Relaxed structures: SbNbO4

The crystal structure of SbNbO4 was changed from P21/c to P-1 or Pnna. The composition was held, and the atoms and the lattice relaxed within each structure's symmetry.

SbNbO4 (Pnna), relaxed in r2SCAN:
{"group": "Pnna", "cell": {"a": 5.584, "b": 11.889, "c": 4.994}, "sites": [["Nb", "4d", 0.1356, 0.75, 0.25], ["O", "8e", 0.0792, 0.5949, 0.0825], ["O", "8e", 0.1538, 0.1991, 0.9922], ["Sb", "4c", 0.25, 0, 0.6929]]}
